Relaxed structures: Ag3Te

Films of Ag3Te with (0001) faces were cut to different thicknesses. Each has the bulk's composition, and bare surfaces. The in-plane lattice was held at the bulk's, and all atoms relaxed.

Ag3Te (P63/mmc), relaxed in r2SCAN:
{"group": "P6_3/mmc", "cell": {"a": 6.432, "c": 4.649}, "sites": [["Ag", "6h", 0.1506, 0.3012, 0.75], ["Te", "2c", "1/3", "2/3", 0.25]]}

Ag3Te (P63/mmc), relaxed in PBEsol:
{"group": "P6_3/mmc", "cell": {"a": 6.159, "c": 4.749}, "sites": [["Ag", "6h", 0.1554, 0.3108, 0.75], ["Te", "2c", "1/3", "2/3", 0.25]]}

Ag3Te (P63/mmc), relaxed in r2SCAN+SOC:
{"group": "P6_3/mmc", "cell": {"a": 6.436, "c": 4.649}, "sites": [["Ag", "6h", 0.1505, 0.301, 0.75], ["Te", "2c", "1/3", "2/3", 0.25]]}

The (0001) surface of Ag3Te (P63/mmc), 4.7 Å film, relaxed in r2SCAN:
8
Lattice="6.4322 0 0 -3.2161 5.5704 0 0 0 15.3743" pbc="T T F"
Te 3.216 1.857 6.32
Ag 0 1.751 6.627
Ag -1.7 4.695 6.627
Ag 1.7 4.695 6.627
Ag 1.516 0.875 8.747
Ag 4.916 0.875 8.747
Ag 3.216 3.82 8.747
Te 0 3.714 9.054

The (0001) surface of Ag3Te (P63/mmc), 4.7 Å film, relaxed in PBEsol:
8
Lattice="6.1594 0 0 -3.0797 5.3342 0 0 0 15.3743" pbc="T T F"
Te 3.08 1.778 6.19
Ag 0 1.792 6.634
Ag -1.528 4.438 6.634
Ag 1.528 4.438 6.634
Ag 1.552 0.896 8.74
Ag 4.608 0.896 8.74
Ag 3.08 3.542 8.74
Te 0 3.556 9.185

The (0001) surface of Ag3Te (P63/mmc), 4.7 Å film, relaxed in r2SCAN+SOC:
8
Lattice="6.4365 0 0 -3.2182 5.5741 0 0 0 15.3743" pbc="T T F"
Te 3.218 1.858 6.321
Ag 0 1.751 6.626
Ag -1.702 4.699 6.626
Ag 1.702 4.699 6.626
Ag 1.516 0.875 8.748
Ag 4.92 0.875 8.748
Ag 3.218 3.823 8.748
Te 0 3.716 9.054

The (0001) surface of Ag3Te (P63/mmc), 7.1 Å film, relaxed in r2SCAN:
12
Lattice="6.4322 0 0 -3.2161 5.5704 0 0 0 17.7487" pbc="T T F"
Te 3.216 1.857 6.36
Ag 0 1.619 6.743
Ag -1.814 4.761 6.743
Ag 1.814 4.761 6.743
Ag 1.744 1.007 8.874
Ag 4.688 1.007 8.874
Ag 3.216 3.556 8.874
Te 0 3.714 8.874
Ag 0 1.619 11.006
Ag -1.814 4.761 11.006
Ag 1.814 4.761 11.006
Te 3.216 1.857 11.388

The (0001) surface of Ag3Te (P63/mmc), 7.1 Å film, relaxed in PBEsol:
12
Lattice="6.1594 0 0 -3.0797 5.3342 0 0 0 17.7487" pbc="T T F"
Te 3.08 1.778 6.405
Ag 0 1.669 6.615
Ag -1.634 4.5 6.615
Ag 1.634 4.5 6.615
Ag 1.541 0.89 8.874
Ag 4.618 0.89 8.874
Te 0 3.556 8.874
Ag 3.08 3.555 8.874
Ag 0 1.669 11.134
Ag -1.634 4.5 11.134
Ag 1.634 4.5 11.134
Te 3.08 1.778 11.343

The (0001) surface of Ag3Te (P63/mmc), 7.1 Å film, relaxed in r2SCAN+SOC:
12
Lattice="6.4365 0 0 -3.2182 5.5741 0 0 0 17.7487" pbc="T T F"
Te 3.218 1.858 6.358
Ag 0 1.619 6.746
Ag -1.816 4.764 6.746
Ag 1.816 4.764 6.746
Ag 1.748 1.009 8.874
Ag 4.688 1.009 8.874
Ag 3.218 3.555 8.874
Te 0 3.716 8.874
Ag 0 1.619 11.002
Ag -1.816 4.764 11.002
Ag 1.816 4.764 11.002
Te 3.218 1.858 11.391

The (0001) surface of Ag3Te (P63/mmc), 9.5 Å film, relaxed in r2SCAN:
16
Lattice="6.4322 0 0 -3.2161 5.5704 0 0 0 20.123" pbc="T T F"
Te 3.216 1.857 6.542
Ag 0 1.635 6.661
Ag -1.8 4.753 6.661
Ag 1.8 4.753 6.661
Ag 1.508 0.871 8.943
Ag 4.924 0.871 8.943
Te 0 3.714 8.851
Ag 3.216 3.829 8.943
Ag 0 1.742 11.18
Ag -1.708 4.7 11.18
Ag 1.708 4.7 11.18
Te 3.216 1.857 11.272
Ag 1.416 0.818 13.462
Ag 5.016 0.818 13.462
Ag 3.216 3.935 13.462
Te 0 3.714 13.581

The (0001) surface of Ag3Te (P63/mmc), 9.5 Å film, relaxed in PBEsol:
16
Lattice="6.1594 0 0 -3.0797 5.3342 0 0 0 20.123" pbc="T T F"
Te 3.08 1.778 6.446
Ag 0 1.662 6.577
Ag -1.641 4.503 6.577
Ag 1.641 4.503 6.577
Ag 1.47 0.849 8.898
Ag 4.689 0.849 8.898
Te 0 3.556 8.893
Ag 3.08 3.636 8.898
Ag 0 1.698 11.225
Te 3.08 1.778 11.23
Ag -1.609 4.485 11.225
Ag 1.609 4.485 11.225
Ag 1.439 0.831 13.546
Ag 4.72 0.831 13.546
Ag 3.08 3.673 13.546
Te 0 3.556 13.677

The (0001) surface of Ag3Te (P63/mmc), 9.5 Å film, relaxed in r2SCAN+SOC:
16
Lattice="6.4365 0 0 -3.2182 5.5741 0 0 0 20.123" pbc="T T F"
Te 3.218 1.858 6.54
Ag 0 1.635 6.661
Ag -1.802 4.757 6.661
Ag 1.802 4.757 6.661
Te 0 3.716 8.848
Ag 1.508 0.871 8.942
Ag 4.928 0.871 8.942
Ag 3.218 3.832 8.942
Ag 0 1.742 11.181
Ag -1.71 4.703 11.181
Ag 1.71 4.703 11.181
Te 3.218 1.858 11.275
Ag 1.416 0.817 13.462
Ag 5.021 0.817 13.462
Ag 3.218 3.939 13.462
Te 0 3.716 13.583
